Relaxed structures: TiVRh

Biaxial strain was applied to TiVRh in the (001) plane. Positive strain is tensile. Indices refer to the conventional cell of the ordered crystal (P2/c). The atoms and the rest of the lattice relaxed, so that the only stress is the imposed one.

TiVRh (P2/c), relaxed in r2SCAN:
{"group": "P2/c", "cell": {"a": 6.052, "b": 6.198, "c": 9.677, "beta": 108.33}, "sites": [["Rh", "4g", 0.3122, 0.3678, 0.8998], ["Rh", "4g", 0.317, 0.1194, 0.4045], ["Ti", "2e", 0, 0.3755, 0.25], ["Ti", "2f", 0.5, 0.3682, 0.25], ["Ti", "4g", 0.1785, 0.3614, 0.5725], ["V", "2e", 0, 0.1228, 0.75], ["V", "2f", 0.5, 0.1164, 0.75], ["V", "4g", 0.171, 0.1102, 0.0817]]}

TiVRh (P2/c), relaxed in PBEsol:
{"group": "P2/c", "cell": {"a": 6.032, "b": 6.118, "c": 9.61, "beta": 108.48}, "sites": [["Rh", "4g", 0.313, 0.3682, 0.9033], ["Rh", "4g", 0.3166, 0.1194, 0.4064], ["Ti", "2e", 0, 0.3751, 0.25], ["Ti", "2f", 0.5, 0.3681, 0.25], ["Ti", "4g", 0.1773, 0.3631, 0.5756], ["V", "2e", 0, 0.1232, 0.75], ["V", "2f", 0.5, 0.1171, 0.75], ["V", "4g", 0.1705, 0.1122, 0.0835]]}

TiVRh (P2/c), relaxed in HSE06:
{"group": "P2/c", "cell": {"a": 5.998, "b": 6.226, "c": 9.669, "beta": 108.56}, "sites": [["Rh", "4g", 0.31, 0.3689, 0.8949], ["Rh", "4g", 0.3173, 0.1206, 0.403], ["Ti", "2e", 0, 0.3779, 0.25], ["Ti", "2f", 0.5, 0.3671, 0.25], ["Ti", "4g", 0.1806, 0.3573, 0.5695], ["V", "2e", 0, 0.1224, 0.75], ["V", "2f", 0.5, 0.1151, 0.75], ["V", "4g", 0.1704, 0.1057, 0.0805]]}

TiVRh (P2/c), -1.5% biaxial strain in the (001) plane, relaxed in r2SCAN:
{"group": "P2/c", "cell": {"a": 5.961, "b": 6.105, "c": 9.808, "beta": 107.75}, "sites": [["Rh", "4g", 0.3126, 0.368, 0.9], ["Rh", "4g", 0.3175, 0.1198, 0.4038], ["Ti", "2e", 0, 0.375, 0.25], ["Ti", "2f", 0.5, 0.3693, 0.25], ["Ti", "4g", 0.1781, 0.3621, 0.5724], ["V", "2e", 0, 0.1228, 0.75], ["V", "2f", 0.5, 0.1171, 0.75], ["V", "4g", 0.1721, 0.1113, 0.0823]]}

TiVRh (P2/c), -1.5% biaxial strain in the (001) plane, relaxed in PBEsol:
{"group": "P2/c", "cell": {"a": 5.942, "b": 6.026, "c": 9.738, "beta": 107.89}, "sites": [["Rh", "4g", 0.3134, 0.3683, 0.9035], ["Rh", "4g", 0.3171, 0.1197, 0.4058], ["Ti", "2e", 0, 0.3749, 0.25], ["Ti", "2f", 0.5, 0.3693, 0.25], ["Ti", "4g", 0.1769, 0.3637, 0.5755], ["V", "2e", 0, 0.1233, 0.75], ["V", "2f", 0.5, 0.118, 0.75], ["V", "4g", 0.1715, 0.113, 0.084]]}

TiVRh (P2/c), -1.5% biaxial strain in the (001) plane, relaxed in HSE06:
{"group": "P2/c", "cell": {"a": 5.906, "b": 6.136, "c": 9.802, "beta": 108.04}, "sites": [["Rh", "4g", 0.3108, 0.3688, 0.8948], ["Rh", "4g", 0.3177, 0.1207, 0.4019], ["Ti", "2e", 0, 0.3769, 0.25], ["Ti", "2f", 0.5, 0.3684, 0.25], ["Ti", "4g", 0.1799, 0.3579, 0.569], ["V", "2e", 0, 0.1225, 0.75], ["V", "2f", 0.5, 0.1154, 0.75], ["V", "4g", 0.1716, 0.1072, 0.0808]]}

TiVRh (P2/c), +1.5% biaxial strain in the (001) plane, relaxed in r2SCAN:
{"group": "P2/c", "cell": {"a": 6.142, "b": 6.291, "c": 9.562, "beta": 108.86}, "sites": [["Rh", "4g", 0.3119, 0.3673, 0.8997], ["Rh", "4g", 0.3163, 0.1187, 0.4051], ["Ti", "2e", 0, 0.3764, 0.25], ["Ti", "2f", 0.5, 0.367, 0.25], ["Ti", "4g", 0.179, 0.3605, 0.5725], ["V", "2e", 0, 0.1225, 0.75], ["V", "2f", 0.5, 0.1156, 0.75], ["V", "4g", 0.1699, 0.1091, 0.0813]]}

TiVRh (P2/c), +1.5% biaxial strain in the (001) plane, relaxed in PBEsol:
{"group": "P2/c", "cell": {"a": 6.123, "b": 6.209, "c": 9.497, "beta": 109.0}, "sites": [["Rh", "4g", 0.3129, 0.3678, 0.9032], ["Rh", "4g", 0.3161, 0.1189, 0.4069], ["Ti", "2e", 0, 0.3756, 0.25], ["Ti", "2f", 0.5, 0.3668, 0.25], ["Ti", "4g", 0.1777, 0.3623, 0.5756], ["V", "2e", 0, 0.1229, 0.75], ["V", "2f", 0.5, 0.1161, 0.75], ["V", "4g", 0.1695, 0.1111, 0.0831]]}

TiVRh (P2/c), +1.5% biaxial strain in the (001) plane, relaxed in HSE06:
{"group": "P2/c", "cell": {"a": 6.086, "b": 6.323, "c": 9.554, "beta": 109.04}, "sites": [["Rh", "4g", 0.3093, 0.3686, 0.8948], ["Rh", "4g", 0.3165, 0.1199, 0.4038], ["Ti", "2e", 0, 0.3792, 0.25], ["Ti", "2f", 0.5, 0.3656, 0.25], ["Ti", "4g", 0.1814, 0.3564, 0.5698], ["V", "2e", 0, 0.1223, 0.75], ["V", "2f", 0.5, 0.1148, 0.75], ["V", "4g", 0.1692, 0.1043, 0.0801]]}

TiVRh (P2/c), +3% biaxial strain in the (001) plane, relaxed in r2SCAN:
{"group": "P2/c", "cell": {"a": 6.233, "b": 6.384, "c": 9.461, "beta": 109.4}, "sites": [["Rh", "4g", 0.3116, 0.3664, 0.8998], ["Rh", "4g", 0.3155, 0.1176, 0.4055], ["Ti", "2e", 0, 0.3776, 0.25], ["Ti", "2f", 0.5, 0.3655, 0.25], ["Ti", "4g", 0.1797, 0.3595, 0.5725], ["V", "2e", 0, 0.1221, 0.75], ["V", "2f", 0.5, 0.1145, 0.75], ["V", "4g", 0.1688, 0.1079, 0.0809]]}

TiVRh (P2/c), +3% biaxial strain in the (001) plane, relaxed in PBEsol:
{"group": "P2/c", "cell": {"a": 6.213, "b": 6.301, "c": 9.396, "beta": 109.56}, "sites": [["Rh", "4g", 0.3128, 0.367, 0.9032], ["Rh", "4g", 0.3155, 0.1179, 0.4074], ["Ti", "2e", 0, 0.3767, 0.25], ["Ti", "2f", 0.5, 0.3653, 0.25], ["Ti", "4g", 0.1783, 0.3613, 0.5755], ["V", "2e", 0, 0.1226, 0.75], ["V", "2f", 0.5, 0.1148, 0.75], ["V", "4g", 0.1684, 0.11, 0.0826]]}

TiVRh (P2/c), +3% biaxial strain in the (001) plane, relaxed in HSE06:
{"group": "P2/c", "cell": {"a": 6.176, "b": 6.416, "c": 9.45, "beta": 109.49}, "sites": [["Rh", "4g", 0.3085, 0.3681, 0.895], ["Rh", "4g", 0.3156, 0.1189, 0.4045], ["Ti", "2e", 0, 0.3809, 0.25], ["Ti", "2f", 0.5, 0.364, 0.25], ["Ti", "4g", 0.1825, 0.3553, 0.57], ["V", "2e", 0, 0.1221, 0.75], ["V", "2f", 0.5, 0.1142, 0.75], ["V", "4g", 0.168, 0.103, 0.0799]]}

TiVRh (P2/c), +3% biaxial strain in the (001) plane, other dimensions held, relaxed in r2SCAN:
{"group": "P2/c", "cell": {"a": 6.233, "b": 6.384, "c": 9.707, "beta": 108.82}, "sites": [["Rh", "4g", 0.31, 0.366, 0.8965], ["Rh", "4g", 0.3143, 0.1178, 0.4034], ["Ti", "2e", 0, 0.3781, 0.25], ["Ti", "2f", 0.5, 0.3661, 0.25], ["Ti", "4g", 0.1806, 0.3586, 0.5704], ["V", "2e", 0, 0.1226, 0.75], ["V", "2f", 0.5, 0.1151, 0.75], ["V", "4g", 0.1693, 0.1072, 0.0803]]}

TiVRh (P2/c), +3% biaxial strain in the (001) plane, other dimensions held, relaxed in PBEsol:
{"group": "P2/c", "cell": {"a": 6.213, "b": 6.301, "c": 9.64, "beta": 108.99}, "sites": [["Rh", "4g", 0.3109, 0.3669, 0.9005], ["Rh", "4g", 0.3145, 0.1181, 0.4054], ["Ti", "2e", 0, 0.3769, 0.25], ["Ti", "2f", 0.5, 0.3659, 0.25], ["Ti", "4g", 0.1792, 0.3604, 0.5736], ["V", "2e", 0, 0.1228, 0.75], ["V", "2f", 0.5, 0.1153, 0.75], ["V", "4g", 0.1692, 0.1093, 0.0821]]}

TiVRh (P2/c), +3% biaxial strain in the (001) plane, other dimensions held, relaxed in HSE06:
{"group": "P2/c", "cell": {"a": 6.176, "b": 6.416, "c": 9.698, "beta": 109.05}, "sites": [["Rh", "4g", 0.3076, 0.368, 0.8917], ["Rh", "4g", 0.3145, 0.1194, 0.4026], ["Ti", "2e", 0, 0.3808, 0.25], ["Ti", "2f", 0.5, 0.3649, 0.25], ["Ti", "4g", 0.1828, 0.3543, 0.5681], ["V", "2e", 0, 0.1225, 0.75], ["V", "2f", 0.5, 0.1147, 0.75], ["V", "4g", 0.1685, 0.1024, 0.0793]]}
